Relaxed structures: SnSTe

A uniaxial stress strained SnSTe along [100]. Positive strain is tensile. Indices refer to the conventional cell of the ordered crystal (I212121). The atoms and the rest of the lattice relaxed, so that the only stress is the imposed one.

SnSTe (I212121), relaxed in HSE06 (our DFT code):
{"group": "I2_12_12_1", "cell": {"a": 6.105, "b": 6.726, "c": 10.502}, "sites": [["S", "4b", 0.25, 0.0427, 0.5], ["Sn", "4c", 0, 0.25, 0.3792], ["Te", "4a", 0.2236, 0.5, 0.75]]}

SnSTe (I212121), relaxed in PBEsol (our DFT code):
{"group": "I2_12_12_1", "cell": {"a": 5.839, "b": 6.341, "c": 10.637}, "sites": [["S", "4b", 0.25, 0.0188, 0.5], ["Sn", "4c", 0, 0.25, 0.3791], ["Te", "4a", 0.195, 0.5, 0.75]]}

SnSTe (I212121), relaxed in SG4 (VASP):
{"group": "I2_12_12_1", "cell": {"a": 5.84, "b": 6.353, "c": 10.551}, "sites": [["S", "4b", 0.25, 0.0194, 0.5], ["Sn", "4c", 0, 0.25, 0.379], ["Te", "4a", 0.194, 0.5, 0.75]]}

SnSTe (I212121), relaxed in PBEsol+D3 (GPAW) (doubtful: it relaxed to a cell whose proportions differ from the given one's by over 8%):
{"group": "I2_12_12_1", "cell": {"a": 5.742, "b": 6.036, "c": 10.686}, "sites": [["S", "4b", 0.25, 0.0027, 0.5], ["Sn", "4c", 0, 0.25, 0.3806], ["Te", "4a", 0.1857, 0.5, 0.75]]}

SnSTe (I212121), relaxed in r2SCAN+D3(BJ)+SOC (our DFT code):
{"group": "I2_12_12_1", "cell": {"a": 5.954, "b": 6.366, "c": 10.631}, "sites": [["S", "4b", 0.25, 0.0229, 0.5], ["Sn", "4c", 0, 0.25, 0.3805], ["Te", "4a", 0.2057, 0.5, 0.75]]}

SnSTe (I212121), relaxed in LDA (SIESTA) (doubtful: it relaxed to a cell whose proportions differ from the given one's by over 8%):
{"group": "I2_12_12_1", "cell": {"a": 5.73, "b": 6.003, "c": 10.599}, "sites": [["S", "4b", 0.25, 0.0048, 0], ["Sn", "4c", 0, 0.25, 0.3806], ["Te", "4a", 0.1767, 0.5, 0.75]]}

SnSTe (I212121), -1% uniaxial strain along [100], relaxed in HSE06 (our DFT code):
{"group": "I2_12_12_1", "cell": {"a": 6.042, "b": 6.696, "c": 10.591}, "sites": [["S", "4b", 0.25, 0.0412, 0.5], ["Sn", "4c", 0, 0.25, 0.379], ["Te", "4a", 0.2206, 0.5, 0.75]]}

SnSTe (I212121), -1% uniaxial strain along [100], relaxed in PBEsol (our DFT code):
{"group": "I2_12_12_1", "cell": {"a": 5.78, "b": 6.324, "c": 10.727}, "sites": [["S", "4b", 0.25, 0.0179, 0.5], ["Sn", "4c", 0, 0.25, 0.379], ["Te", "4a", 0.1923, 0.5, 0.75]]}

SnSTe (I212121), -1% uniaxial strain along [100], relaxed in r2SCAN (our DFT code):
{"group": "I2_12_12_1", "cell": {"a": 6.01, "b": 6.596, "c": 10.627}, "sites": [["S", "4b", 0.25, 0.0343, 0.5], ["Sn", "4c", 0, 0.25, 0.3793], ["Te", "4a", 0.2139, 0.5, 0.75]]}

SnSTe (I212121), -1% uniaxial strain along [100], relaxed in PBEsol+D3 (GPAW) (doubtful: it relaxed to a cell whose proportions differ from the given one's by over 8%):
{"group": "I2_12_12_1", "cell": {"a": 5.685, "b": 6.035, "c": 10.761}, "sites": [["S", "4b", 0.25, 0.0023, 0.5], ["Sn", "4c", 0, 0.25, 0.3804], ["Te", "4a", 0.1835, 0.5, 0.75]]}

SnSTe (I212121), -1% uniaxial strain along [100], relaxed in r2SCAN+D3(BJ)+SOC (our DFT code):
{"group": "I2_12_12_1", "cell": {"a": 5.894, "b": 6.346, "c": 10.723}, "sites": [["S", "4b", 0.25, 0.0218, 0.5], ["Sn", "4c", 0, 0.25, 0.3803], ["Te", "4a", 0.2032, 0.5, 0.75]]}

SnSTe (I212121), -2% uniaxial strain along [100], relaxed in HSE06 (our DFT code):
{"group": "I2_12_12_1", "cell": {"a": 5.981, "b": 6.669, "c": 10.676}, "sites": [["S", "4b", 0.25, 0.0397, 0.5], ["Sn", "4c", 0, 0.25, 0.3788], ["Te", "4a", 0.2177, 0.5, 0.75]]}

SnSTe (I212121), -2% uniaxial strain along [100], relaxed in PBEsol (our DFT code):
{"group": "I2_12_12_1", "cell": {"a": 5.722, "b": 6.314, "c": 10.812}, "sites": [["S", "4b", 0.25, 0.0172, 0.5], ["Sn", "4c", 0, 0.25, 0.3788], ["Te", "4a", 0.1896, 0.5, 0.75]]}

SnSTe (I212121), -2% uniaxial strain along [100], relaxed in r2SCAN (our DFT code):
{"group": "I2_12_12_1", "cell": {"a": 5.95, "b": 6.57, "c": 10.722}, "sites": [["S", "4b", 0.25, 0.0331, 0.5], ["Sn", "4c", 0, 0.25, 0.3792], ["Te", "4a", 0.2112, 0.5, 0.75]]}

SnSTe (I212121), -2% uniaxial strain along [100], relaxed in PBEsol+D3 (GPAW) (doubtful: it relaxed to a cell whose proportions differ from the given one's by over 8%):
{"group": "I2_12_12_1", "cell": {"a": 5.628, "b": 6.039, "c": 10.834}, "sites": [["S", "4b", 0.25, 0.002, 0.5], ["Sn", "4c", 0, 0.25, 0.3802], ["Te", "4a", 0.1813, 0.5, 0.75]]}

SnSTe (I212121), -2% uniaxial strain along [100], relaxed in r2SCAN+D3(BJ)+SOC (our DFT code):
{"group": "I2_12_12_1", "cell": {"a": 5.834, "b": 6.332, "c": 10.811}, "sites": [["S", "4b", 0.25, 0.0209, 0.5], ["Sn", "4c", 0, 0.25, 0.3801], ["Te", "4a", 0.2007, 0.5, 0.75]]}

SnSTe (I212121), -3% uniaxial strain along [100], relaxed in HSE06 (our DFT code):
{"group": "I2_12_12_1", "cell": {"a": 5.92, "b": 6.642, "c": 10.763}, "sites": [["S", "4b", 0.25, 0.0382, 0.5], ["Sn", "4c", 0, 0.25, 0.3787], ["Te", "4a", 0.2149, 0.5, 0.75]]}

SnSTe (I212121), -3% uniaxial strain along [100], relaxed in PBEsol (our DFT code):
{"group": "I2_12_12_1", "cell": {"a": 5.664, "b": 6.311, "c": 10.893}, "sites": [["S", "4b", 0.25, 0.0167, 0.5], ["Sn", "4c", 0, 0.25, 0.3785], ["Te", "4a", 0.1871, 0.5, 0.75]]}

SnSTe (I212121), -3% uniaxial strain along [100], relaxed in r2SCAN (our DFT code):
{"group": "I2_12_12_1", "cell": {"a": 5.889, "b": 6.551, "c": 10.81}, "sites": [["S", "4b", 0.25, 0.032, 0.5], ["Sn", "4c", 0, 0.25, 0.379], ["Te", "4a", 0.2086, 0.5, 0.75]]}

SnSTe (I212121), -3% uniaxial strain along [100], relaxed in SG4 (VASP):
{"group": "I2_12_12_1", "cell": {"a": 5.665, "b": 6.307, "c": 10.82}, "sites": [["S", "4b", 0.25, 0.0167, 0.5], ["Sn", "4c", 0, 0.25, 0.3785], ["Te", "4a", 0.1858, 0.5, 0.75]]}

SnSTe (I212121), -3% uniaxial strain along [100], relaxed in PBEsol+D3 (GPAW) (doubtful: it relaxed to a cell whose proportions differ from the given one's by over 8%):
{"group": "I2_12_12_1", "cell": {"a": 5.57, "b": 6.048, "c": 10.905}, "sites": [["S", "4b", 0.25, 0.002, 0.5], ["Sn", "4c", 0, 0.25, 0.38], ["Te", "4a", 0.1792, 0.5, 0.75]]}

SnSTe (I212121), -3% uniaxial strain along [100], relaxed in r2SCAN+D3(BJ)+SOC (our DFT code):
{"group": "I2_12_12_1", "cell": {"a": 5.775, "b": 6.324, "c": 10.895}, "sites": [["S", "4b", 0.25, 0.0202, 0.5], ["Sn", "4c", 0, 0.25, 0.3799], ["Te", "4a", 0.1983, 0.5, 0.75]]}

SnSTe (I212121), -3% uniaxial strain along [100], relaxed in LDA (SIESTA) (doubtful: it relaxed to a cell whose proportions differ from the given one's by over 8%):
{"group": "I2_12_12_1", "cell": {"a": 5.555, "b": 6.04, "c": 10.817}, "sites": [["S", "4b", 0.25, 0.004, 0], ["Sn", "4c", 0, 0.25, 0.3796], ["Te", "4a", 0.1696, 0.5, 0.75]]}

SnSTe (I212121), -3% uniaxial strain along [100], other dimensions held, relaxed in HSE06 (our DFT code):
{"group": "I2_12_12_1", "cell": {"a": 5.92, "b": 6.723, "c": 10.507}, "sites": [["S", "4b", 0.25, 0.0393, 0.5], ["Sn", "4c", 0, 0.25, 0.3774], ["Te", "4a", 0.2132, 0.5, 0.75]]}

SnSTe (I212121), -3% uniaxial strain along [100], other dimensions held, relaxed in PBEsol (our DFT code):
{"group": "I2_12_12_1", "cell": {"a": 5.664, "b": 6.34, "c": 10.639}, "sites": [["S", "4b", 0.25, 0.0156, 0.5], ["Sn", "4c", 0, 0.25, 0.3776], ["Te", "4a", 0.1842, 0.5, 0.75]]}

SnSTe (I212121), -3% uniaxial strain along [100], other dimensions held, relaxed in r2SCAN (our DFT code):
{"group": "I2_12_12_1", "cell": {"a": 5.889, "b": 6.623, "c": 10.534}, "sites": [["S", "4b", 0.25, 0.0325, 0.5], ["Sn", "4c", 0, 0.25, 0.3778], ["Te", "4a", 0.2066, 0.5, 0.75]]}

SnSTe (I212121), -3% uniaxial strain along [100], other dimensions held, relaxed in PBEsol+D3 (GPAW) (doubtful: it relaxed to a cell whose proportions differ from the given one's by over 8%):
{"group": "I2_12_12_1", "cell": {"a": 5.57, "b": 6.039, "c": 10.682}, "sites": [["S", "4b", 0.25, 0.0007, 0], ["Sn", "4c", 0, 0.25, 0.3794], ["Te", "4a", 0.176, 0.5, 0.75]]}

SnSTe (I212121), -3% uniaxial strain along [100], other dimensions held, relaxed in r2SCAN+D3(BJ)+SOC (our DFT code):
{"group": "I2_12_12_1", "cell": {"a": 5.775, "b": 6.367, "c": 10.63}, "sites": [["S", "4b", 0.25, 0.0196, 0.5], ["Sn", "4c", 0, 0.25, 0.379], ["Te", "4a", 0.1958, 0.5, 0.75]]}
